Relaxed structures: ZrSnO4

The Zr and Sn atoms of ZrSnO4 were arranged in different patterns on the sites that they share. All patterns used one cell of 24 atoms with 8 of these sites, and the atoms and the lattice relaxed.

ZrSnO4 (P-421m), relaxed in HSE06 (VASP):
{"group": "P-42_1m", "cell": {"a": 4.808, "c": 6.46}, "sites": [["O", "4e", 0.1927, 0.6927, 0.6291], ["O", "4e", 0.1968, 0.6968, 0.1231], ["Sn", "2c", 0, 0.5, 0.8777], ["Zr", "2c", 0, 0.5, 0.3746]]}

ZrSnO4 (P-421m), relaxed in PBEsol (VASP):
{"group": "P-42_1m", "cell": {"a": 4.814, "c": 6.482}, "sites": [["O", "4e", 0.1931, 0.6931, 0.6283], ["O", "4e", 0.1965, 0.6965, 0.1248], ["Sn", "2c", 0, 0.5, 0.8777], ["Zr", "2c", 0, 0.5, 0.3758]]}

ZrSnO4 (P-421m), relaxed in r2SCAN (VASP):
{"group": "P-42_1m", "cell": {"a": 4.818, "c": 6.487}, "sites": [["O", "4e", 0.1928, 0.6928, 0.6293], ["O", "4e", 0.197, 0.697, 0.1233], ["Sn", "2c", 0, 0.5, 0.8779], ["Zr", "2c", 0, 0.5, 0.3749]]}

ZrSnO4 (Pmm2), relaxed in HSE06 (VASP):
{"group": "Pmm2", "cell": {"a": 6.792, "b": 6.826, "c": 6.444}, "sites": [["O", "2e", 0.3048, 0, 0.2497], ["O", "2e", 0.3068, 0, 0.7568], ["O", "2f", 0.196, 0.5, 0.7518], ["O", "2f", 0.1969, 0.5, 0.2525], ["O", "2g", 0, 0.1927, 0.4976], ["O", "2g", 0, 0.1943, 0.0051], ["O", "2h", 0.5, 0.3059, 0.0027], ["O", "2h", 0.5, 0.3074, 0.5031], ["Sn", "1a", 0, 0, 0.2499], ["Sn", "1c", 0.5, 0, 0.0034], ["Sn", "1d", 0.5, 0.5, 0.2529], ["Sn", "1d", 0.5, 0.5, 0.7527], ["Zr", "1a", 0, 0, 0.7531], ["Zr", "1b", 0, 0.5, 0.0034], ["Zr", "1b", 0, 0.5, 0.5008], ["Zr", "1c", 0.5, 0, 0.5033]]}

ZrSnO4 (Pmm2), relaxed in PBEsol (VASP):
{"group": "Pmm2", "cell": {"a": 6.804, "b": 6.837, "c": 6.459}, "sites": [["O", "2e", 0.305, 0, 0.2512], ["O", "2e", 0.3063, 0, 0.7561], ["O", "2f", 0.1953, 0.5, 0.7517], ["O", "2f", 0.196, 0.5, 0.2524], ["O", "2g", 0, 0.1932, 0.4982], ["O", "2g", 0, 0.1948, 0.0037], ["O", "2h", 0.5, 0.3057, 0.0028], ["O", "2h", 0.5, 0.3064, 0.5033], ["Sn", "1a", 0, 0, 0.2495], ["Sn", "1c", 0.5, 0, 0.0034], ["Sn", "1d", 0.5, 0.5, 0.2535], ["Sn", "1d", 0.5, 0.5, 0.7525], ["Zr", "1a", 0, 0, 0.7525], ["Zr", "1b", 0, 0.5, 0.0031], ["Zr", "1b", 0, 0.5, 0.5008], ["Zr", "1c", 0.5, 0, 0.5041]]}

ZrSnO4 (Pmm2), relaxed in r2SCAN (VASP):
{"group": "Pmm2", "cell": {"a": 6.808, "b": 6.841, "c": 6.469}, "sites": [["O", "2e", 0.3045, 0, 0.2498], ["O", "2e", 0.3067, 0, 0.757], ["O", "2f", 0.1963, 0.5, 0.7518], ["O", "2f", 0.1972, 0.5, 0.2525], ["O", "2g", 0, 0.1929, 0.4973], ["O", "2g", 0, 0.1945, 0.005], ["O", "2h", 0.5, 0.3056, 0.0028], ["O", "2h", 0.5, 0.3072, 0.5032], ["Sn", "1a", 0, 0, 0.2496], ["Sn", "1c", 0.5, 0, 0.0036], ["Sn", "1d", 0.5, 0.5, 0.2531], ["Sn", "1d", 0.5, 0.5, 0.7528], ["Zr", "1a", 0, 0, 0.7528], ["Zr", "1b", 0, 0.5, 0.0033], ["Zr", "1b", 0, 0.5, 0.5007], ["Zr", "1c", 0.5, 0, 0.5035]]}

ZrSnO4 (Pmmm), relaxed in HSE06 (VASP):
{"group": "Pmmm", "cell": {"a": 3.216, "b": 6.808, "c": 6.818}, "sites": [["O", "2o", 0.5, 0.3061, 0], ["O", "2p", 0.5, 0.1937, 0.5], ["O", "2q", 0, 0, 0.1917], ["O", "2r", 0, 0.5, 0.3034], ["Sn", "1b", 0.5, 0, 0], ["Sn", "1e", 0, 0.5, 0], ["Zr", "1c", 0, 0, 0.5], ["Zr", "1h", 0.5, 0.5, 0.5]]}

ZrSnO4 (Pmmm), relaxed in PBEsol (VASP):
{"group": "Pmmm", "cell": {"a": 3.222, "b": 6.818, "c": 6.833}, "sites": [["O", "2o", 0.5, 0.3058, 0], ["O", "2p", 0.5, 0.1937, 0.5], ["O", "2q", 0, 0, 0.1929], ["O", "2r", 0, 0.5, 0.3042], ["Sn", "1b", 0.5, 0, 0], ["Sn", "1e", 0, 0.5, 0], ["Zr", "1c", 0, 0, 0.5], ["Zr", "1h", 0.5, 0.5, 0.5]]}

ZrSnO4 (Pmmm), relaxed in r2SCAN (VASP):
{"group": "Pmmm", "cell": {"a": 3.229, "b": 6.823, "c": 6.835}, "sites": [["O", "2o", 0.5, 0.3057, 0], ["O", "2p", 0.5, 0.194, 0.5], ["O", "2q", 0, 0, 0.192], ["O", "2r", 0, 0.5, 0.303], ["Sn", "1b", 0.5, 0, 0], ["Sn", "1e", 0, 0.5, 0], ["Zr", "1c", 0, 0, 0.5], ["Zr", "1h", 0.5, 0.5, 0.5]]}
